Relaxed structures: Be10ZnCdO12

Biaxial strain was applied to Be10ZnCdO12 in the (010) plane. Positive strain is tensile. Indices refer to the conventional cell of the ordered crystal (P1). The atoms and the rest of the lattice relaxed, so that the only stress is the imposed one.

Be10ZnCdO12 (P1), +1% biaxial strain in the (010) plane, relaxed in PBE (VASP):
24
Lattice="-0.4895 -2.5709 -4.6841 -0.5395 5.4164 -0.0086 7.7655 0.0007 0.0043" pbc="T T T"
Be 3.541 2.505 -4.212
Be 2.98 -0.269 -4.073
O -0.323 1.617 -3.969
O 1.166 -0.69 -3.947
Be 6.033 2.021 -3.388
O 3.954 -1.432 -3.298
Be 5.604 -0.753 -3.26
O 3.215 1.159 -3.28
Cd 1.294 1.627 -2.598
O 6.103 3.517 -2.523
Be 0.483 -1.15 -2.415
O 5.567 0.731 -2.37
Be 4.065 1.077 -1.862
Be 2.901 3.791 -1.688
O 0.219 0.143 -1.543
O 1.167 3.443 -1.532
Be 6.561 0.594 -1.029
O 3.924 2.573 -0.989
O 3.566 -0.183 -0.853
Be 5.57 3.247 -0.933
Zn 1.686 0.16 -0.25
O 6.613 2.103 -0.175
Be 0.449 2.852 -0.084
O 5.517 4.743 -0.057

Be10ZnCdO12 (P1), +2% biaxial strain in the (010) plane, relaxed in PBE (VASP):
24
Lattice="-0.4977 -2.5906 -4.6474 -0.5449 5.47 -0.0159 7.8424 0.0007 0.01" pbc="T T T"
Be 3.575 2.532 -4.18
Be 3.024 -0.262 -4.043
O 1.162 -0.692 -3.927
O -0.331 1.636 -3.935
Be 6.091 2.045 -3.362
O 3.992 -1.439 -3.272
O 3.24 1.173 -3.25
Be 5.663 -0.755 -3.233
Cd 1.308 1.638 -2.572
O 6.158 3.558 -2.508
Be 0.488 -1.153 -2.402
O 5.616 0.74 -2.347
Be 4.106 1.086 -1.843
Be 2.93 3.834 -1.681
O 0.217 0.144 -1.531
O 1.175 3.481 -1.535
Be 6.627 0.599 -1.019
O 3.965 2.6 -0.985
Be 5.629 3.282 -0.929
O 3.596 -0.188 -0.838
Zn 1.698 0.155 -0.24
O 6.677 2.128 -0.176
Be 0.453 2.886 -0.087
O 5.568 4.79 -0.055

Be10ZnCdO12 (P1), +3% biaxial strain in the (010) plane, relaxed in PBE (VASP):
24
Lattice="-0.5054 -2.6093 -4.6111 -0.5502 5.5237 -0.0245 7.9193 0.0007 0.0149" pbc="T T T"
Be 3.609 2.562 -4.15
Be 3.092 -0.247 -4.013
O 1.142 -0.696 -3.907
O -0.34 1.655 -3.905
Be 6.15 2.07 -3.338
O 4.035 -1.44 -3.247
Be 5.725 -0.755 -3.206
O 3.268 1.191 -3.22
Cd 1.318 1.642 -2.547
O 6.212 3.599 -2.496
Be 0.491 -1.158 -2.39
O 5.665 0.75 -2.325
Be 4.147 1.098 -1.824
Be 2.957 3.879 -1.676
O 0.212 0.14 -1.516
O 1.185 3.516 -1.543
Be 6.692 0.605 -1.009
O 4.009 2.628 -0.982
Be 5.69 3.318 -0.927
O 3.625 -0.193 -0.823
Zn 1.709 0.151 -0.228
O 6.739 2.153 -0.178
Be 0.458 2.916 -0.092
O 5.619 4.837 -0.056

Be10ZnCdO12 (P1), +3% biaxial strain in the (010) plane, other dimensions held, relaxed in PBE (VASP):
24
Lattice="-0.4967 -2.6289 -4.7224 -0.5502 5.5237 -0.0005 7.9193 0.0007 0.0002" pbc="T T T"
Be 3.617 2.543 -4.246
Be 3.106 -0.259 -4.106
O 1.141 -0.72 -3.98
O -0.328 1.64 -3.996
Be 6.16 2.051 -3.419
O 4.036 -1.455 -3.326
Be 5.73 -0.776 -3.292
O 3.274 1.182 -3.296
Cd 1.315 1.644 -2.613
O 6.214 3.583 -2.538
Be 0.498 -1.166 -2.439
O 5.675 0.743 -2.386
Be 4.151 1.088 -1.875
Be 2.958 3.872 -1.697
O 0.223 0.138 -1.555
O 1.185 3.497 -1.551
Be 6.697 0.596 -1.045
O 4.007 2.626 -0.989
O 3.628 -0.192 -0.857
Be 5.692 3.307 -0.946
Zn 1.705 0.167 -0.242
O 6.735 2.147 -0.177
Be 0.461 2.914 -0.077
O 5.623 4.84 -0.049
